Relaxed structures: NbMoS4

The amount of As in NbMoS4 was varied, by putting it in place of one S atom (site 4 of 4) in cells of 36 and 12 atoms. In each cell the atoms and the lattice relaxed.

As substituting for S (site 4 of 4) in NbMoS4 (P-3m1), 4.17% As, relaxed in r2SCAN+D3(BJ) (VASP):
{"group": "P31m", "cell": {"a": 5.647, "c": 24.31}, "sites": [["As", "1a", 0, 0, 0.0559], ["Mo", "1a", 0, 0, 0.8763], ["Mo", "2b", "1/3", "2/3", 0.8766], ["Mo", "3c", 0, 0.3375, 0.1246], ["Nb", "1a", 0, 0, 0.3741], ["Nb", "2b", "1/3", "2/3", 0.3739], ["Nb", "3c", 0, 0.3333, 0.6257], ["S", "1a", 0, 0, 0.1853], ["S", "1a", 0, 0, 0.5611], ["S", "1a", 0, 0, 0.6905], ["S", "2b", "1/3", "2/3", 0.0623], ["S", "2b", "1/3", "2/3", 0.1874], ["S", "2b", "1/3", "2/3", 0.5611], ["S", "2b", "1/3", "2/3", 0.6905], ["S", "3c", 0, 0.3321, 0.9391], ["S", "3c", 0, 0.3331, 0.3093], ["S", "3c", 0, 0.3334, 0.4387], ["S", "3c", 0, 0.3338, 0.8138]]}

As substituting for S (site 4 of 4) in NbMoS4 (P-3m1), 4.17% As, relaxed in PBE+D3(BJ) (VASP):
{"group": "P31m", "cell": {"a": 5.601, "c": 23.766}, "sites": [["As", "1a", 0, 0, 0.0533], ["Mo", "1a", 0, 0, 0.8761], ["Mo", "2b", "1/3", "2/3", 0.8767], ["Mo", "3c", 0, 0.338, 0.1247], ["Nb", "1a", 0, 0, 0.3742], ["Nb", "2b", "1/3", "2/3", 0.374], ["Nb", "3c", 0, 0.3333, 0.6256], ["S", "1a", 0, 0, 0.1871], ["S", "1a", 0, 0, 0.559], ["S", "1a", 0, 0, 0.6925], ["S", "2b", "1/3", "2/3", 0.0603], ["S", "2b", "1/3", "2/3", 0.1895], ["S", "2b", "1/3", "2/3", 0.559], ["S", "2b", "1/3", "2/3", 0.6925], ["S", "3c", 0, 0.3312, 0.9411], ["S", "3c", 0, 0.333, 0.3072], ["S", "3c", 0, 0.3335, 0.4408], ["S", "3c", 0, 0.3342, 0.8118]]}

As substituting for S (site 4 of 4) in NbMoS4 (P-3m1), 12.5% As, relaxed in r2SCAN+D3(BJ) (VASP):
12
Lattice="-1.6295 2.8223 0 -1.6295 -2.8223 0 0 0 24.4332" pbc="T T T"
As -1.629 -0.941 1.377
Mo -1.629 0.941 3.145
S -1.629 -0.941 4.637
S -1.629 0.941 7.588
Nb -1.629 -0.941 9.164
S -1.629 0.941 10.735
S -1.629 -0.941 13.706
Nb -1.629 0.941 15.277
S -1.629 -0.941 16.853
S -1.629 0.941 19.847
Mo -1.629 -0.941 21.374
S -1.629 0.941 22.897

As substituting for S (site 4 of 4) in NbMoS4 (P-3m1), 12.5% As, relaxed in PBE+D3(BJ) (VASP):
12
Lattice="-1.6123 2.7926 0 -1.6123 -2.7926 0 0 0 23.9461" pbc="T T T"
As -1.612 -0.931 1.275
Mo -1.612 0.931 3.104
S -1.612 -0.931 4.605
S -1.612 0.931 7.403
Nb -1.612 -0.931 8.997
S -1.612 0.931 10.584
S -1.612 -0.931 13.381
Nb -1.612 0.931 14.97
S -1.612 -0.931 16.562
S -1.612 0.931 19.392
Mo -1.612 -0.931 20.932
S -1.612 0.931 22.472
